Relaxed structures: Y6ScAlN8

One point defect at a time was put into Y6ScAlN8: Al-on-N antisite (site 2 of 4); Y vacancy (site 2 of 3); Cu interstitial. The perfect cell has 48 atoms. Its lattice was held, and the atoms relaxed.

Y6ScAlN8 (R-3m), relaxed in r2SCAN+D3(BJ):
{"group": "R-3m", "cell": {"a": 3.358, "c": 65.39}, "sites": [["Al", "3a", 0, 0, 0], ["N", "6c", 0, 0, 0.0601], ["N", "6c", 0, 0, 0.1861], ["N", "6c", 0, 0, 0.3165], ["N", "6c", 0, 0, 0.437], ["Sc", "3b", 0, 0, 0.5], ["Y", "6c", 0, 0, 0.1256], ["Y", "6c", 0, 0, 0.2514], ["Y", "6c", 0, 0, 0.3715]]}

A neutral Al-on-N antisite (site 2 of 4) in Y6ScAlN8 (R-3m), 48-atom cell, spin-polarized, relaxed in r2SCAN:
48
Lattice="5.0548 -2.9184 0 5.0548 2.9184 0 -1.6849 0.9728 21.8613" pbc="T T T"
Al -0.001 0 0.029
N 3.431 -1.981 1
N 1.604 0.925 1.016
N 5.056 1.067 1.016
Y 5.052 -0.762 2.34
Y 3.186 1.842 2.34
Y 1.866 -1.078 2.371
N 3.364 0.001 3.916
N 6.735 0.005 3.916
Al -0.014 0.008 3.953
Y 3.215 -1.856 5.54
Y 5.065 0.779 5.533
Y 1.857 1.061 5.533
N 1.682 -0.971 6.919
N 5.058 -0.984 6.914
N 3.381 1.948 6.914
Y 0.006 -0.004 8.308
Y 3.375 -0.003 8.367
Y 6.745 -0.003 8.367
N 3.375 -1.948 9.737
N 1.688 0.969 9.735
N 5.059 0.972 9.735
Sc 1.683 -0.972 10.99
Sc 5.057 -0.98 10.99
Sc 3.377 1.948 10.99
N 0.003 -0.002 12.242
N 3.372 -0.001 12.246
N 6.742 -0.001 12.246
Y 3.369 -1.945 13.637
Y 1.687 0.973 13.635
Y 5.056 0.971 13.635
N 1.685 -0.973 15.068
N 5.055 -0.974 15.068
N 3.371 1.946 15.068
Y 0.002 -0.001 16.451
Y 3.369 0.004 16.45
Y 6.736 -0.002 16.45
N 3.368 -1.944 17.895
N 1.683 0.974 17.897
N 5.053 0.974 17.897
Y 1.699 -0.981 19.267
Y 5.037 -0.978 19.272
Y 3.366 1.963 19.272
N 0.046 -0.026 20.696
N 6.686 -0.027 20.7
N 3.367 0.06 20.7
Al 1.67 0.96 21.668
Al 5.058 0.992 21.668

A neutral Al-on-N antisite (site 2 of 4) in Y6ScAlN8 (R-3m), 48-atom cell, spin-polarized, relaxed in PBEsol:
48
Lattice="5.0227 -2.8999 0 5.0227 2.8999 0 -1.6742 0.9666 21.6928" pbc="T T T"
Al -0.001 0 0.006
N 3.426 -1.978 1.01
N 1.599 0.923 1.007
N 5.022 1.054 1.007
Y 1.867 -1.078 2.334
Y 5.021 -0.742 2.332
Y 3.153 1.822 2.332
Al 0 0 3.922
N 3.346 0 3.891
N 6.696 0.002 3.891
Y 3.178 -1.835 5.505
Y 5.022 0.77 5.505
Y 1.844 1.065 5.505
N 1.658 -0.957 6.859
N 5.023 -0.986 6.855
N 3.365 1.943 6.855
Y 0.002 -0.001 8.252
Y 3.349 0 8.304
Y 6.697 0 8.304
N 3.35 -1.934 9.661
N 1.673 0.966 9.662
N 5.023 0.968 9.662
Sc 1.671 -0.965 10.904
Sc 5.023 -0.971 10.904
Sc 3.353 1.935 10.904
N 0 0 12.145
N 3.348 0 12.148
N 6.697 0 12.148
Y 3.347 -1.932 13.527
Y 1.676 0.967 13.525
Y 5.023 0.965 13.525
N 1.674 -0.967 14.951
N 5.023 -0.969 14.951
N 3.35 1.934 14.951
Y 0.003 -0.002 16.319
Y 3.348 0.003 16.319
Y 6.694 -0.002 16.319
N 3.349 -1.934 17.759
N 1.674 0.966 17.761
N 5.023 0.967 17.761
Y 1.688 -0.974 19.118
Y 5.01 -0.974 19.117
Y 3.348 1.948 19.117
N 0.041 -0.024 20.544
N 3.348 0.047 20.544
N 6.656 -0.023 20.544
Al 1.674 0.968 21.504
Al 5.022 0.966 21.504

A neutral Al-on-N antisite (site 2 of 4) in Y6ScAlN8 (R-3m), 48-atom cell, spin-polarized, relaxed in r2SCAN+D3(BJ) (doubtful):
48
Lattice="5.0377 -2.9085 0 5.0377 2.9085 0 -1.6792 0.9695 21.7968" pbc="T T T"
Al -0.002 0.001 0.023
N 3.418 -1.974 0.997
N 1.6 0.928 1.007
N 5.034 1.059 1.007
Y 5.043 -0.764 2.338
Y 3.183 1.832 2.338
Y 1.86 -1.074 2.356
Al -0.008 0.004 3.941
N 3.351 -0.003 3.905
N 6.716 0.008 3.905
Y 3.2 -1.848 5.521
Y 5.039 0.782 5.516
Y 1.842 1.062 5.516
N 1.676 -0.968 6.894
N 5.04 -0.983 6.895
N 3.371 1.943 6.895
Y 0.004 -0.002 8.283
Y 3.362 -0.001 8.34
Y 6.72 -0.002 8.34
N 3.363 -1.941 9.709
N 1.681 0.967 9.709
N 5.04 0.969 9.709
Sc 1.677 -0.968 10.956
Sc 5.04 -0.976 10.955
Sc 3.366 1.94 10.955
N 0.001 -0.001 12.207
N 3.36 -0.001 12.209
N 6.718 -0.001 12.209
Y 3.359 -1.939 13.594
Y 1.682 0.969 13.593
Y 5.039 0.967 13.593
N 1.679 -0.969 15.024
N 5.037 -0.97 15.024
N 3.358 1.94 15.024
Y 0.003 -0.002 16.403
Y 3.359 0.004 16.403
Y 6.714 -0.002 16.403
N 3.357 -1.938 17.842
N 1.677 0.971 17.845
N 5.036 0.97 17.845
Y 1.693 -0.977 19.216
Y 5.022 -0.976 19.22
Y 3.356 1.956 19.22
N 0.043 -0.025 20.636
N 6.669 -0.025 20.639
N 3.356 0.054 20.639
Al 1.671 0.96 21.612
Al 5.042 0.981 21.612

A neutral Y vacancy (site 2 of 3) in Y6ScAlN8 (R-3m), 48-atom cell, spin-polarized, relaxed in r2SCAN:
47
Lattice="5.0548 -2.9184 0 5.0548 2.9184 0 -1.6849 0.9728 21.8613" pbc="T T T"
N 3.397 -1.962 1.125
N 1.685 1.005 1.125
N 5.027 0.957 1.125
Y 1.685 -0.973 2.438
Y 5.055 -0.973 2.523
Y 3.37 1.946 2.523
N 0.002 -0.001 3.94
N 3.368 -0.001 3.94
N 6.74 0.002 3.94
Y 3.367 -1.944 5.369
Y 1.684 0.968 5.369
Y 5.058 0.976 5.369
N 1.686 -0.973 6.794
N 5.055 -0.972 6.796
N 3.369 1.945 6.796
Y 3.371 0 8.237
Y 6.74 -0.001 8.237
Y -0.001 0 8.252
N 3.368 -1.945 9.643
N 1.687 0.974 9.643
N 5.055 0.971 9.643
Sc 1.711 -0.988 10.95
Sc 5.055 -0.943 10.95
Sc 3.344 1.931 10.95
N 0 0 12.199
N 3.37 0 12.156
N 6.74 0 12.156
Y 3.402 -1.964 13.681
Y 1.653 0.954 13.681
Y 5.055 1.01 13.681
N 1.814 -1.047 14.965
N 5.055 -0.825 14.965
N 3.242 1.871 14.965
Y 3.37 0 16.493
Y 6.74 0 16.493
N 3.24 -1.871 18.025
N 5.055 0.823 18.025
N 1.815 1.048 18.025
Y 5.055 -1.019 19.287
Y 1.644 -0.949 19.286
Y 3.41 1.969 19.287
N 0 0 20.78
N 3.369 0 20.817
N 6.74 0 20.817
Al 3.261 -1.883 21.838
Al 5.055 0.849 21.838
Al 1.792 1.035 21.838

A neutral Y vacancy (site 2 of 3) in Y6ScAlN8 (R-3m), 48-atom cell, spin-polarized, relaxed in PBEsol:
47
Lattice="5.0227 -2.8999 0 5.0227 2.8999 0 -1.6742 0.9666 21.6928" pbc="T T T"
N 3.359 -1.939 1.115
N 1.675 0.979 1.114
N 5.013 0.96 1.114
Y 1.674 -0.967 2.449
Y 5.023 -0.967 2.489
Y 3.348 1.933 2.489
N 0.001 0 3.906
N 3.348 0 3.906
N 6.697 0 3.906
Y 3.347 -1.933 5.329
Y 1.674 0.965 5.329
Y 5.024 0.968 5.329
N 1.675 -0.967 6.741
N 5.023 -0.966 6.742
N 3.348 1.933 6.742
Y 0 0 8.191
Y 3.349 0 8.177
Y 6.697 0 8.177
N 3.347 -1.932 9.569
N 1.676 0.967 9.569
N 5.023 0.965 9.569
Sc 1.697 -0.98 10.868
Sc 5.023 -0.941 10.868
Sc 3.326 1.92 10.868
N 0 0 12.089
N 3.349 0 12.058
N 6.697 0 12.058
Y 3.384 -1.954 13.578
Y 1.639 0.946 13.579
Y 5.023 1.007 13.579
N 1.809 -1.044 14.85
N 5.023 -0.811 14.85
N 3.214 1.856 14.85
Y 3.348 0 16.361
Y 6.697 0 16.361
N 3.216 -1.857 17.889
N 5.023 0.814 17.889
N 1.806 1.043 17.889
Y 5.022 -1.011 19.137
Y 1.635 -0.944 19.137
Y 3.387 1.956 19.137
N -0.001 0.001 20.64
N 3.348 0 20.655
N 6.697 0 20.655
Al 3.294 -1.902 21.669
Al 5.023 0.903 21.67
Al 1.729 0.998 21.67

A neutral Y vacancy (site 2 of 3) in Y6ScAlN8 (R-3m), 48-atom cell, spin-polarized, relaxed in r2SCAN+D3(BJ):
47
Lattice="5.0377 -2.9085 0 5.0377 2.9085 0 -1.6792 0.9695 21.7968" pbc="T T T"
N 3.381 -1.952 1.117
N 1.68 0.995 1.117
N 5.016 0.956 1.117
Y 1.679 -0.97 2.438
Y 5.038 -0.969 2.51
Y 3.358 1.939 2.51
N 0.002 -0.001 3.928
N 3.357 -0.001 3.928
N 6.717 0.001 3.928
Y 3.356 -1.938 5.352
Y 1.679 0.966 5.352
Y 5.041 0.972 5.352
N 1.68 -0.97 6.776
N 5.038 -0.969 6.777
N 3.358 1.939 6.777
Y 0 0 8.227
Y 3.359 0 8.213
Y 6.717 -0.001 8.213
N 3.357 -1.938 9.617
N 1.681 0.97 9.617
N 5.038 0.968 9.617
Sc 1.703 -0.983 10.917
Sc 5.038 -0.942 10.917
Sc 3.335 1.925 10.917
N 3.359 0 12.122
N 6.717 0 12.122
N 0 0 12.159
Y 3.391 -1.958 13.639
Y 1.647 0.951 13.639
Y 5.038 1.006 13.639
N 1.805 -1.042 14.923
N 5.038 -0.825 14.923
N 3.233 1.867 14.923
Y 3.359 0 16.444
Y 6.717 0 16.444
N 3.232 -1.866 17.969
N 5.038 0.824 17.969
N 1.806 1.043 17.969
Y 5.037 -1.013 19.236
Y 1.641 -0.947 19.235
Y 3.396 1.961 19.236
N 0 0 20.721
N 3.358 0 20.752
N 6.717 0 20.752
Al 3.265 -1.885 21.776
Al 5.038 0.864 21.776
Al 1.771 1.022 21.776

A neutral Cu interstitial in Y6ScAlN8 (R-3m), 48-atom cell, relaxed in r2SCAN:
49
Lattice="5.0548 -2.9184 0 5.0548 2.9184 0 -1.6849 0.9728 21.8613" pbc="T T T"
Al 5.136 -1.925 0.118
N 6.769 -1.707 1.033
N 3.479 -1.888 1.093
N 4.67 0.801 1.308
Y 6.646 1.968 2.578
Y 4.97 -0.896 2.745
Y 3.315 1.992 2.657
N 3.263 0.021 3.989
N 6.675 0.075 3.971
N 5.023 2.925 3.966
Y 1.636 0.984 5.456
Y 5.006 1.003 5.472
Y 8.364 0.996 5.462
N 5.007 -0.953 6.81
N 3.322 1.96 6.81
N 6.693 1.961 6.816
Y 3.338 0 8.265
Y 6.708 0.001 8.263
Y 5.022 2.923 8.264
N 1.661 0.97 9.635
N 5.028 0.969 9.635
N 8.399 0.968 9.637
Sc 5.042 -0.991 10.899
Sc 3.358 1.929 10.898
Sc 6.728 1.927 10.899
N 3.371 -0.026 12.141
N 6.739 -0.028 12.142
N 5.055 2.89 12.142
Y 1.692 0.936 13.535
Y 5.063 0.937 13.535
Y 8.432 0.935 13.536
N 5.075 -1.019 14.964
N 3.391 1.896 14.964
N 6.762 1.898 14.964
Y 3.4 -0.055 16.333
Y 6.764 -0.058 16.341
Y 5.084 2.863 16.344
N 1.727 0.912 17.793
N 5.095 0.901 17.794
N 8.471 0.902 17.793
Y 3.407 1.864 19.14
Y 6.812 1.875 19.135
Y 5.083 -1.047 19.173
N 3.395 0.004 20.469
N 1.686 2.768 20.61
N 0.274 -0.109 20.678
Al 5.746 0.943 21.772
Cu 3.85 2.512 21.772
Al 1.515 1.141 21.85

A neutral Cu interstitial in Y6ScAlN8 (R-3m), 48-atom cell, relaxed in PBEsol:
49
Lattice="5.0227 -2.8999 0 5.0227 2.8999 0 -1.6742 0.9666 21.6928" pbc="T T T"
Al 3.178 0.1 0.003
Al 5.084 -1.97 0.118
N 6.721 -1.733 1.043
N 3.409 -1.838 1.073
N 4.697 0.826 1.349
Y 6.578 1.949 2.541
Y 3.278 1.977 2.642
Y 4.928 -0.895 2.73
N 4.977 2.909 3.944
N 3.24 0.026 3.966
N 6.627 0.067 3.952
Y 1.62 0.979 5.413
Y 4.967 0.997 5.431
Y 8.304 0.992 5.418
N 4.972 -0.945 6.765
N 3.298 1.949 6.765
N 6.645 1.949 6.769
Y 3.315 0.002 8.201
Y 6.665 0.003 8.2
Y 4.989 2.907 8.2
N 1.651 0.966 9.566
N 4.997 0.965 9.566
N 8.346 0.965 9.568
Sc 5.013 -0.981 10.813
Sc 3.341 1.921 10.812
Sc 6.689 1.919 10.813
N 3.356 -0.023 12.046
N 6.702 -0.025 12.047
N 5.029 2.875 12.046
Y 1.69 0.935 13.426
Y 5.039 0.936 13.426
Y 8.387 0.934 13.427
N 5.055 -1.008 14.847
N 3.381 1.888 14.846
N 6.73 1.89 14.847
Y 3.391 -0.05 16.204
Y 6.733 -0.05 16.21
Y 5.067 2.851 16.21
N 1.728 0.908 17.655
N 5.084 0.897 17.655
N 8.433 0.908 17.654
Y 5.072 -1.042 19.027
Y 3.407 1.862 18.965
Y 6.784 1.869 18.994
N 3.404 0.042 20.342
N 0.249 -0.118 20.482
N 1.709 2.75 20.466
Cu 3.75 2.483 21.544
Al 5.634 0.913 21.593

A neutral Cu interstitial in Y6ScAlN8 (R-3m), 48-atom cell, relaxed in r2SCAN+D3(BJ):
49
Lattice="5.0377 -2.9085 0 5.0377 2.9085 0 -1.6792 0.9695 21.7968" pbc="T T T"
Al 5.112 -1.942 0.118
N 6.743 -1.715 1.033
N 3.451 -1.873 1.082
N 4.667 0.805 1.314
Y 3.298 1.983 2.649
Y 6.615 1.959 2.558
Y 4.951 -0.896 2.735
N 3.249 0.02 3.976
N 6.651 0.072 3.959
N 5.001 2.915 3.954
Y 1.629 0.981 5.438
Y 8.333 0.993 5.443
Y 4.987 0.999 5.454
N 4.988 -0.951 6.791
N 3.31 1.954 6.791
N 6.668 1.954 6.796
Y 3.326 0.001 8.24
Y 6.685 0.001 8.238
Y 5.005 2.913 8.239
N 1.655 0.966 9.609
N 5.012 0.966 9.609
N 8.37 0.966 9.61
Sc 5.026 -0.986 10.866
Sc 3.347 1.924 10.865
Sc 6.706 1.923 10.866
N 3.361 -0.025 12.105
N 6.718 -0.026 12.105
N 5.04 2.882 12.105
Y 1.689 0.936 13.494
Y 5.048 0.937 13.494
Y 8.406 0.935 13.495
N 5.062 -1.014 14.921
N 3.383 1.892 14.921
N 6.743 1.894 14.921
Y 3.392 -0.052 16.286
Y 6.745 -0.054 16.293
Y 5.072 2.856 16.295
N 1.725 0.911 17.744
N 5.084 0.9 17.745
N 8.448 0.904 17.743
Y 5.073 -1.042 19.122
Y 3.403 1.864 19.078
Y 6.794 1.872 19.084
N 3.39 0.02 20.428
N 0.269 -0.108 20.607
N 1.692 2.76 20.558
Al 5.702 0.927 21.707
Cu 3.818 2.501 21.689
Al 1.518 1.112 21.787
